Crystal record: TiTaCuPt (P4mm)

TiTaCuPt was modelled from TiTaCuAl (P4mm; itself made from TiAl by substitution) by replacing Al by Pt.

How was it computed?
Our DFT code relaxed the cell in r2SCAN, with our DFT code's soft PAW datasets, plane waves to 500 eV, Gaussian smearing of 0.1 eV. A copy was also relaxed with the machine-learned potential PET-MAD-S 1.6.

Computing times, on virtual CPUs of a shared Intel Xeon (Granite Rapids) server
Method | k-points | One run
r2SCAN (our DFT code) | 13×13×5 | 78 s on 1 CPU
r2SCAN (GPAW) | 13×13×5 | not given
revTPSS (VASP) | 13×13×5 | not given
PET-MAD-S 1.6 | n/a | under 1 s on 1 CPU
One run is the wall time to compute the 4-atom cell from scratch, at fixed geometry with those k-points, plus any analysis of its bands, orbitals and charges, which differs between methods.

The density of states is a broadened average over interpolated bands, and can be 20% or more from the value at the Fermi level itself. The Fermi velocity is from interpolated bands, which at times puts it 10 to 20% too low.

What does the calculation predict?
Property | r2SCAN | PET-MAD-S 1.6
Formation energy (eV/atom) | −0.366 | −0.376
Volume per atom (Å³) | 15.11 | 15.02
Bulk modulus (GPa) | n/a | 178
Density of states at E_F (states/eV per atom) | 1.04 | n/a
Mean Fermi velocity (10⁵ m/s) | 3.4 | n/a

It has no band gap in r2SCAN, and the states at the Fermi level are mainly Ti d and Ta d. With 18×18×6 k-points in place of 13×13×5, r2SCAN gives a mean Fermi velocity of 3.7 × 10⁵ m/s. The force field EAM has no result, as it relaxes the crystal to another structure.

What is known of its stability?
At 0 K, PET-MAD-S 1.6 finds no imaginary vibration in a supercell of 64 atoms.

Where are the atoms?
The crystal is tetragonal (P4mm). Its primitive cell in POSCAR format:
TiTaCuPt
1.0
2.8032 0 0
0 2.8032 0
0 0 7.6937
Pt Ti Cu Ta
1 1 1 1
Direct
0 0 0.4926
0.5 0.5 0.2423
0 0 0.0048
0.5 0.5 0.7603